Computed properties of Ni4ZnSb (C2/m)

The starting structure is a calculated one from the Alexandria database (agm003745514).

How was it computed?
The geometry is from r2SCAN (our DFT code, 500 eV cutoff) under symmetry constraints. Values from the hybrid HSE06 (our DFT code) and PBEsol (our DFT code) follow a separate relaxation.

Computing times, on virtual CPUs of a shared AMD EPYC server
Method | k-points | One run
r2SCAN (our DFT code) | 10×10×8 | 86 s on 1 CPU
PBEsol (our DFT code) | 10×10×8 | 59 s on 1 CPU
r2SCAN+rVV10 (our DFT code) | 10×10×8 | 45 s on 1 CPU
HSE06 (our DFT code) | 8×8×7 | 59 s on 4 CPUs
RPA@r2SCAN (VASP) | n/a | not given
PBEsol+DMFT (w2dynamics) | 8×10×10 | not given
One run is the wall time to compute the 6-atom cell from scratch, at fixed geometry with those k-points, plus any analysis of its bands, orbitals and charges, which differs between methods. The RPA's time for a cell covers about twenty starts of its program, on the primitive cell and several k-meshes, which count as one run. DMFT's k-points and times are for primitive cells, which can have fewer atoms, and one run covers its bands and all the iterations of its loop.

The properties listed below are for a state with no moment on Ni. HSE06 tends to make a metal's bands too wide and its moments too large, so a GGA is often nearer to measurement. The density of states is a broadened average over interpolated bands, and can be 20% or more from the value at the Fermi level itself.

Where are the atoms?
The crystal is monoclinic (C2/m). Its primitive cell in JSON:
{"lattice_angstrom": [[2.2038, -3.9274, -0.0016], [2.2038, 3.9274, -0.0016], [-0.9837, 0.0, 4.2896]], "species": ["Ni", "Ni", "Ni", "Ni", "Zn", "Sb"], "fractional": [[0.6699, 0.3301, 0.0], [0.3301, 0.6699, 0.0], [0.8341, 0.1659, 0.5], [0.1659, 0.8341, 0.5], [0.0, 0.0, 0.0], [0.5, 0.5, 0.5]]}

What is known of its stability?
At 0 K, r2SCAN finds no imaginary vibration at the zone centre. The RPA's numerical error is about 5 meV per atom in a crystal with a clear gap and 15 in one without, or at times three times that, so it doesn't resolve smaller differences. Its formation energies count from magnetic elements whose own energies can be 0.1 to 0.2 eV per atom off. In RPA@r2SCAN (VASP), at the r2SCAN geometry, this crystal's formation energy from the elements is −0.112 eV/atom.

What does the calculation predict?
Property | Method and value
Formation energy (eV/atom) | r2SCAN gives −0.055, HSE06 gives −0.117, PBEsol gives −0.117
Volume per atom (Å³) | r2SCAN gives 12.37, HSE06 gives 12.42, PBEsol gives 12.25
Bulk modulus (GPa) | PBEsol gives 181
Density of states at E_F (states/eV per atom) | r2SCAN gives 0.63, HSE06 gives 0.41, PBEsol gives 0.67
Shear modulus (GPa) | PBEsol gives 52
Debye temperature from elasticity (K) | PBEsol gives 339

It has no band gap in r2SCAN, and the states at the Fermi level are mainly Ni d. It has none in HSE06 either. Dynamical mean-field theory (PBEsol+DMFT in w2dynamics; U = 8.5 eV and J = 0.93 eV on Ni d; a static U of 2 eV on Sb p) describes the paramagnet at 600 K. Such results depend on U and J, and some true Mott insulators stay metals. The paramagnet is a Fermi liquid. It has a mass enhancement of 1.5 and no large unscreened d moment.